Computed properties of NbCrMo (P3m1)

NbCrMo was built from NbWMo (P3m1; itself made from Mo by substitution) by replacing W by Cr.

The geometry is from PBEsol (VASP, 500 eV cutoff) under symmetry constraints. Values from the machine-learned potential MACE-MPA-0, r2SCAN (our DFT code) and revPBE (our DFT code) follow a separate relaxation.

Computing times, on virtual CPUs of a shared Intel Xeon (Granite Rapids) server
Method | k-points | One run
PBEsol (VASP) | 10×10×14 | not given
revPBE (our DFT code) | 10×10×14 | 14 s on 1 CPU
r2SCAN (our DFT code) | 10×10×14 | 70 s on 1 CPU
MACE-MPA-0 | n/a | under 1 s on 1 CPU
One run is the wall time to compute the 3-atom cell from scratch, at fixed geometry with those k-points, plus any analysis of its bands, orbitals and charges, which differs between methods.

The density of states is a broadened average over interpolated bands, and can be 20% or more from the value at the Fermi level itself. The properties listed below are for a state with no moment on Cr. The Fermi velocity is from interpolated bands, which at times puts it 10 to 20% too low.

The crystal is trigonal (P3m1). Its primitive cell in extended XYZ format, in Å:
3
Lattice="2.1655 3.7507 0 -4.3309 0 0 0 0 2.7116" pbc="T T T"
Nb 0 2.5 1.805
Mo 0 0 0.017
Cr -2.165 1.25 0.889

At 0 K, MACE-MPA-0 finds no imaginary vibration in a supercell of 48 atoms. In PBEsol it is unstable against its elements.

Property | PBEsol | MACE-MPA-0 | r2SCAN | revPBE
Formation energy (eV/atom) | 0.061 | 0.082 | 0.162 | 0.062
Volume per atom (Å³) | 14.68 | 15.14 | 15.01 | 15.37
Bulk modulus (GPa) | n/a | 243 | n/a | n/a
Density of states at E_F (states/eV per atom) | 0.59 | n/a | 0.57 | 0.62
Mean Fermi velocity (10⁵ m/s) | 6.4 | n/a | 6.4 | 6.1

It has no band gap in PBEsol, and the states at the Fermi level are mainly Cr d, Mo d and Nb d.